Monoclinic In3Al2P5 from first principles

The starting structure is that of InP (F-43m), with 2/5 of the In replaced by Al in one ordered arrangement.

How was it computed?
We optimised the atoms and lattice with plane-wave r2SCAN in VASP, keeping the symmetry. For comparison we relaxed it with the hybrid HSE06 (VASP) and PBEsol (GPAW).

Computing times, on virtual CPUs of a shared Intel Xeon server
Method | k-points | One run
r2SCAN (VASP) | 5×5×4 | not given
r2SCAN (GPAW) | 5×5×4 | 14 min on 8 CPUs
PBEsol (GPAW) | 5×5×4 | 4.5 min on 2 CPUs
MS0 (VASP) | 5×5×4 | not given
HSE06 (VASP) | 3×3×2 | not given
One run is the wall time to compute the 10-atom cell from scratch, at fixed geometry with those k-points, plus any analysis of its bands, orbitals and charges, which differs between methods. Semilocal runs correct the energies, forces and stresses of HSE06 (VASP) for a coarse k-mesh, and a single run's time leaves them out.

The formation energy's elemental references include orthorhombic P. The hardness isn't simulated, but is estimated as 0.151 times the shear modulus, by Teter's empirical rule. In tests on known covalent crystals, that was typically within 20% of the measured hardness, and at times 50% off. It leaves out the hardening of real samples by alloying, dopants and other defects. The HSE06 k-mesh is coarse, which can put its gap about 0.05 eV off.

What does the calculation predict?
Property | r2SCAN | HSE06 | PBEsol
Band gap (eV) | 2.01 | 2.38 | 1.52
Formation energy (eV/atom) | −0.519 | −0.483 | −0.364
Volume per atom (Å³) | 23.41 | 23.37 | 23.18
Bulk modulus (GPa) | n/a | n/a | 75
Vickers hardness estimate (GPa) | n/a | n/a | 5.7
Harmonic-mean electron mass (m_e) | n/a | n/a | 0.119

In r2SCAN the valence edge is mainly P p.

What is known of its stability?
At 0 K, PBEsol finds no imaginary vibration at the zone centre.

Where are the atoms?
The crystal is monoclinic (C2). Its primitive cell in POSCAR format:
In3Al2P5
1.0
6.3832 -2.8636 0.0081
6.3832 2.8636 0.0081
-6.3751 0 6.3958
Al P In
2 5 3
Direct
0.6003 0.0019 0.9044
0.9981 0.3997 0.0956
0.0174 0.9826 0
0.2728 0.139 0.6154
0.4337 0.3335 0.1803
0.6665 0.5663 0.8197
0.861 0.7272 0.3846
0.8002 0.1998 0.5
0.2047 0.6045 0.7077
0.3955 0.7953 0.2923